Tetragonal KLiCdS2 from first principles

KLiCdS2 was built from KLiZnS2 (I-4m2) by replacing Zn by Cd.

Method
The geometry is from HSE06 (VASP, 520 eV cutoff) under symmetry constraints. Values from r2SCAN (VASP) and the machine-learned potential PET-MAD-S 1.6 follow a separate relaxation.

Computing times, on virtual CPUs of a shared AMD EPYC server
Method | k-points | One run
HSE06 (VASP) | 4×4×4 | 5.6 min on 2 CPUs
r2SCAN (VASP) | 7×7×7 | 3.5 min on 1 CPU
r2SCAN+rVV10 (VASP) | 7×7×7 | 6.2 min on 1 CPU
TASK (VASP) | 7×7×7 | 19 min on 1 CPU
B1WC (VASP) | 4×4×4 | 1.9 min on 4 CPUs
HSE06+BSE (VASP) | 8×8×8 | 38 min on 16 CPUs
PET-MAD-S 1.6 | n/a | under 1 s on 1 CPU
One run is the wall time to compute the 5-atom cell from scratch, at fixed geometry with those k-points, plus any analysis of its bands, orbitals and charges, which differs between methods. Semilocal runs correct the energies, forces and stresses of HSE06 (VASP) for a coarse k-mesh, and a single run's time leaves them out. The time of a method with +BSE in its name includes its semilocal bands and screening, but not the run whose gap it borrows.

The formation energy's elemental references include the S8 molecule. The HSE06 k-mesh is coarse, which can put its gap about 0.05 eV off.

Structure
The crystal is tetragonal (I-4m2). Its primitive cell in JSON:
{"lattice_angstrom": [[-4.1597, 0.0, 0.0], [0.0, 4.1597, 0.0], [2.0799, -2.0799, -6.8244]], "species": ["Li", "S", "S", "K", "Cd"], "fractional": [[0.25, 0.75, 0.5], [0.6433, 0.6433, 0.2866], [0.3567, 0.3567, 0.7134], [0.0, 0.0, 0.0], [0.75, 0.25, 0.5]]}

Properties
Band gap (eV): HSE06 gives 2.96, r2SCAN gives 2.46
Formation energy (eV/atom): HSE06 gives −1.124, r2SCAN gives −1.225, PET-MAD-S 1.6 gives −1.253
Volume per atom (Å³): HSE06 gives 23.62, r2SCAN gives 23.30, PET-MAD-S 1.6 gives 23.28
Bulk modulus (GPa): PET-MAD-S 1.6 gives 27

In HSE06 the gap is direct; the valence edge is mainly S p; the conduction edge is mainly S s and Cd s. Local-orbital LDA in the program SIESTA disagrees on the volume per atom, giving 21.31 Å³. TASK in the program VASP disagrees on the band gap, giving 3.73 eV. Excitons were added by the Bethe-Salpeter equation (HSE06+BSE, in VASP), on r2SCAN bands moved rigidly to the gap of HSE06. The equation's k-mesh and limited bands can put its refractive index 5% off, or 10% near the absorption edge. HSE06's gap is often 1 to 3 eV too narrow in a wide-gap crystal, and about 1 eV in a thin film, which puts the excitons too low by as much, and an index up to 15% too high. In HSE06+BSE, the mean refractive index at 589 nm is 2.41.

Stability
At 0 K, PBEsol in the program Quantum ESPRESSO finds no imaginary vibration at the zone centre.